Relaxed structures: BiTeI

Sheets with different numbers of (0001) layers were taken from layered BiTeI, stacked as in the bulk. Indices refer to the conventional cell of the ordered crystal (P63mc). Each sheet stands free in vacuum, and its atoms and in-plane lattice relaxed.

BiTeI (P63mc), relaxed in r2SCAN+D4 (VASP):
{"group": "P6_3mc", "cell": {"a": 4.369, "c": 14.168}, "sites": [["Bi", "2b", "1/3", "2/3", 0.8514], ["I", "2a", 0, 0, 0.4991], ["Te", "2b", "1/3", "2/3", 0.2313]]}

A sheet of BiTeI (P63mc), 1 layer, relaxed in r2SCAN+D3(BJ) (VASP):
3
Lattice="4.3653 0 0 -2.1827 3.7805 0 0 0 16.8401" pbc="T T F"
I 0 0 6.531
Bi 0 2.52 8.608
Te 2.183 1.26 10.316

A sheet of BiTeI (P63mc), 1 layer, relaxed in PBE+D3(BJ) (GPAW):
3
Lattice="4.334 0 0 -2.167 3.7534 0 0 0 16.8401" pbc="T T F"
I 0 0 6.514
Bi 0 2.502 8.604
Te 2.167 1.251 10.337

A sheet of BiTeI (P63mc), 1 layer, relaxed in r2SCAN+D4 (VASP):
3
Lattice="4.3703 0 0 -2.1852 3.7848 0 0 0 16.8401" pbc="T T F"
I 0 0 6.537
Bi 0 2.523 8.606
Te 2.185 1.262 10.313

A sheet of BiTeI (P63mc), 2 layers, relaxed in r2SCAN+D3(BJ) (VASP):
6
Lattice="4.3645 0 0 -2.1822 3.7797 0 0 0 23.6968" pbc="T T F"
I 0 0 6.423
Bi 0 2.52 8.499
Te 2.182 1.26 10.207
I 0 0 13.497
Bi 2.182 1.26 15.573
Te 0 2.52 17.281

A sheet of BiTeI (P63mc), 2 layers, relaxed in PBE+D3(BJ) (GPAW):
6
Lattice="4.3337 0 0 -2.1669 3.7531 0 0 0 23.6968" pbc="T T F"
I 0 0 6.491
Bi 0 2.502 8.582
Te 2.167 1.251 10.313
I 0 0 13.394
Bi 2.167 1.251 15.485
Te 0 2.502 17.215

A sheet of BiTeI (P63mc), 2 layers, relaxed in r2SCAN+D4 (VASP):
6
Lattice="4.3708 0 0 -2.1854 3.7852 0 0 0 23.6968" pbc="T T F"
I 0 0 6.405
Bi 0 2.523 8.474
Te 2.185 1.262 10.181
I 0 0 13.524
Bi 2.185 1.262 15.594
Te 0 2.523 17.301

A sheet of BiTeI (P63mc), 4 layers, relaxed in r2SCAN+D3(BJ) (VASP):
12
Lattice="4.3637 0 0 -2.1819 3.7791 0 0 0 37.4104" pbc="T T F"
I 0 0 6.207
Bi 0 2.519 8.284
Te 2.182 1.26 9.992
I 0 0 13.28
Bi 2.182 1.26 15.356
Te 0 2.519 17.062
I 0 0 20.351
Bi 0 2.519 22.428
Te 2.182 1.26 24.135
I 0 0 27.428
Bi 2.182 1.26 29.505
Te 0 2.519 31.213

A sheet of BiTeI (P63mc), 4 layers, relaxed in PBE+D3(BJ) (GPAW):
12
Lattice="4.3358 0 0 -2.1679 3.755 0 0 0 37.4104" pbc="T T F"
I 0 0 6.49
Bi 0 2.503 8.58
Te 2.168 1.252 10.309
I 0 0 13.369
Bi 2.168 1.252 15.458
Te 0 2.503 17.185
I 0 0 20.235
Bi 0 2.503 22.323
Te 2.168 1.252 24.05
I 0 0 27.111
Bi 2.168 1.252 29.201
Te 0 2.503 30.93

A sheet of BiTeI (P63mc), 4 layers, relaxed in r2SCAN+D4 (VASP):
12
Lattice="4.3732 0 0 -2.1866 3.7873 0 0 0 37.4104" pbc="T T F"
I 0 0 6.169
Bi 0 2.525 8.236
Te 2.187 1.262 9.942
I 0 0 13.277
Bi 2.187 1.262 15.344
Te 0 2.525 17.049
I 0 0 20.37
Bi 0 2.525 22.438
Te 2.187 1.262 24.143
I 0 0 27.477
Bi 2.187 1.262 29.545
Te 0 2.525 31.251
